Crystal record: Mg2AgCl5 (Cmcm)

This crystal was built from Mg2AgF5 (Cmcm) by replacing F by Cl.

Method
Structure relaxed by HSE06 in a DFT program. Relaxed separately: r2SCAN and the machine-learned potential PET-MAD-S 1.6.

Computing times, on virtual CPUs of a shared AMD EPYC server
Method | k-points | One run
HSE06 | 6×6×2 | 64 s on 6 CPUs
r2SCAN | 6×6×2 | 90 s on 1 CPU
r2SCAN+D3(BJ) | 6×6×2 | 1.7 min on 2 CPUs
PBE0-1/3 | 5×5×2 | 1.9 min on 4 CPUs
PET-MAD-S 1.6 | n/a | under 1 s on 1 CPU
One run is the wall time to compute the 16-atom cell from scratch, at fixed geometry with those k-points, plus any analysis of its bands, orbitals and charges, which differs between methods. Semilocal runs correct the energies, forces and stresses of PBE0-1/3 for a coarse k-mesh, and a single run's time leaves them out.

A machine-learned potential finds that this structure, once disturbed, distorts and gains at least 11 meV per atom.

Structure
The crystal is orthorhombic (Cmcm). Its primitive cell in POSCAR format:
Mg2AgCl5
1.0
2.4214 -6.1682 0
2.4214 6.1682 0
0 0 12.518
Cl Mg Ag
10 4 2
Direct
0.7097 0.2903 0.25
0.2903 0.7097 0.75
0.8279 0.1721 0.538
0.1721 0.8279 0.462
0.1721 0.8279 0.038
0.8279 0.1721 0.962
0.5469 0.4531 0.622
0.4531 0.5469 0.378
0.4531 0.5469 0.122
0.5469 0.4531 0.878
0.6404 0.3596 0.0583
0.3596 0.6404 0.9417
0.3596 0.6404 0.5583
0.6404 0.3596 0.4417
0.9191 0.0809 0.25
0.0809 0.9191 0.75

Properties
Band gap (eV): HSE06 gives 4.56, r2SCAN gives 3.56
Formation energy (eV/atom): HSE06 gives −1.591, r2SCAN gives −1.707, PET-MAD-S 1.6 gives −1.709
Volume per atom (Å³): HSE06 gives 23.37, r2SCAN gives 22.82, PET-MAD-S 1.6 gives 22.93
Harmonic-mean electron mass (m_e): r2SCAN gives 0.484

PBE0-1/3 typically makes a semiconductor's gap 1.1 eV too wide. The hybrid PBE0-1/3 in a DFT program disagrees on the band gap, giving 6.05 eV.

Stability
At 0 K, PBEsol in a DFT program finds it unstable, with imaginary vibration at the zone centre (down to 51i cm⁻¹).